Relaxed structures: CdTe

In strained CdTe, one Cd atom in 16 was replaced by Ag, In or Au. All runs used one cell of 32 atoms, in which the atoms and the lattice normal to the strained plane relaxed.

CdTe (I-4m2), under +0.75% of biaxial strain in the (001) plane, relaxed in PBEsol (Quantum ESPRESSO):
{"group": "I-4m2", "cell": {"a": 4.628, "c": 6.408}, "sites": [["Cd", "2a", 0, 0, 0], ["Te", "2c", 0, 0.5, 0.25]]}

Ag substituting for Cd in CdTe (I-4m2), under +0.75% of biaxial strain in the (001) plane, 1 in 16, relaxed in PBEsol (Quantum ESPRESSO):
{"group": "I-42m", "cell": {"a": 13.089, "c": 12.715}, "sites": [["Ag", "2a", 0, 0, 0], ["Cd", "2b", 0, 0, 0.5], ["Cd", "4c", 0, 0.5, 0], ["Cd", "8i", 0.249, 0.249, 0.0026], ["Cd", "16j", 0.0024, 0.2487, 0.2484], ["Te", "8i", 0.1222, 0.1222, 0.1215], ["Te", "8i", 0.1248, 0.1248, 0.626], ["Te", "16j", 0.125, 0.3743, 0.875]]}

In substituting for Cd in CdTe (I-4m2), under +0.75% of biaxial strain in the (001) plane, 1 in 16, spin-polarized, relaxed in PBEsol (Quantum ESPRESSO):
{"group": "I-42m", "cell": {"a": 13.089, "c": 12.943}, "sites": [["Cd", "2b", 0, 0, 0.5], ["Cd", "4c", 0, 0.5, 0], ["Cd", "8i", 0.2481, 0.2481, 0.4993], ["Cd", "16j", 0.0008, 0.2517, 0.7484], ["In", "2a", 0, 0, 0], ["Te", "8i", 0.1244, 0.1244, 0.6255], ["Te", "8i", 0.129, 0.129, 0.1288], ["Te", "16j", 0.1245, 0.3747, 0.8756]]}

Au substituting for Cd in CdTe (I-4m2), under +0.75% of biaxial strain in the (001) plane, 1 in 16, relaxed in PBEsol (Quantum ESPRESSO):
{"group": "I-42m", "cell": {"a": 13.089, "c": 12.703}, "sites": [["Au", "2a", 0, 0, 0], ["Cd", "2b", 0, 0, 0.5], ["Cd", "4c", 0, 0.5, 0], ["Cd", "8i", 0.2487, 0.2487, 0.0023], ["Cd", "16j", 0.002, 0.2484, 0.2482], ["Te", "8i", 0.1211, 0.1211, 0.1205], ["Te", "8i", 0.125, 0.125, 0.6258], ["Te", "16j", 0.1252, 0.3744, 0.8748]]}
